Magnetic moments of Li3Ni4SnO8 (P-1)

The starting structure is Materials Project mp-755223.

Method
VASP relaxed the atoms and the lattice in PBE+U, with PBE PAW potentials (Li_sv, O, Ni_pv, Sn_d), a 520 eV cutoff, Gaussian smearing of 0.05 eV, U = 6.2 eV on Ni d and 5×5×5 k-points along the computed cell's own vectors. r2SCAN was run once at that geometry, with no U, from the same starting spins. The spins are collinear and spin–orbit coupling is left out, so no moment has an orbital part. An atom's moment is the part within a sphere round it, so the atoms' moments needn't add up to the cell's. In a test, such moments on V to Ni lay typically 0.2 to 0.4 μB from measured ordered moments. In a test, a search of spin orders like the one below ended with antiparallel spins for three in four known antiferromagnets, and with parallel ones for seven in eight ferromagnets.

Computing times, on virtual CPUs of a shared Intel Xeon server
Method | k-points | Work | Runs | Total CPU time
PBE+U (VASP) | 5×5×5 | 1 cell of 16 atoms, relaxed | 27 | 12 h
r2SCAN (VASP) | 5×5×5 | 1 cell of 16 atoms, fixed geometry | 1 | 59 min
A total includes any relaxation, mostly from another method's geometry, and further runs for band edges, spin states, other properties or references, whose cells and meshes can differ.

The PBE+U formation energy is against the pure elements, each relaxed by the same method but with no U on Ni. It includes the fitted corrections of Wang et al. (2021) that the Materials Project uses: −0.687 eV for each O and −2.541 eV for each Ni. In a test on known compounds, such values lay typically 0.05 eV per atom from measured enthalpies, and over 0.18 in one case of ten. It doesn't show whether the crystal is stable against other compounds.

Structure
The crystal is triclinic (P-1). Its 16-atom cell in JSON:
{"lattice_angstrom": [[5.1745, -2.9982, -0.0013], [5.1702, 2.9908, -0.0117], [-3.4465, -0.0061, 4.9142]], "species": ["Li", "Li", "Li", "O", "O", "O", "O", "O", "O", "O", "O", "Ni", "Ni", "Ni", "Ni", "Sn"], "fractional": [[0.5, 0.0, 0.0], [0.0, 0.0, 0.5], [0.0, 0.5, 0.0], [0.7306, 0.7626, 0.2662], [0.2523, 0.7423, 0.7528], [0.7539, 0.2629, 0.7625], [0.2679, 0.2322, 0.2746], [0.7321, 0.7678, 0.7254], [0.2461, 0.7371, 0.2375], [0.7477, 0.2577, 0.2472], [0.2694, 0.2374, 0.7338], [0.5, 0.5, 0.5], [0.0, 0.0, 0.0], [0.5, 0.0, 0.5], [0.0, 0.5, 0.5], [0.5, 0.5, 0.0]]}

Spin moments in μB, in the same order of atoms:
PBE+U: 0.00 0.00 0.00 0.09 0.03 −0.04 0.12 0.12 −0.04 0.03 0.09 −1.74 1.75 −1.27 1.76 0.00
r2SCAN: 0.00 0.00 0.00 0.07 0.05 −0.08 0.10 0.10 −0.08 0.05 0.07 −1.58 1.60 −0.97 1.65 0.00

Results
Property | Method and value
Net spin moment of the 16-atom cell | PBE+U gives 1.00 μB, r2SCAN gives 1.00 μB
Formation energy | PBE+U gives −1.674 eV/atom
Volume | PBE+U gives 9.51 Å³ per atom

In PBE+U the state given has antiparallel spins that don't cancel, and a gap at the computed k-points. Its spins started with sizes of 1 μB on Ni. The crystal was first relaxed from a start with parallel spins, and two other patterns of signs were then tried at that geometry. The lower lay 16 meV per atom of Ni below the first state, so it was relaxed in its turn and is the one given. The first had parallel spins, with a net moment of 7.00 μB for this cell. An order that wasn't tried may lie lower. The relaxation kept the symmetry of the atoms and their starting spins. Any distortions of under 0.02 Å were then averaged out. The crystal started in the space group C2/m and ended in P-1. That change may belong to this one state at 0 K, and need not be seen in a sample.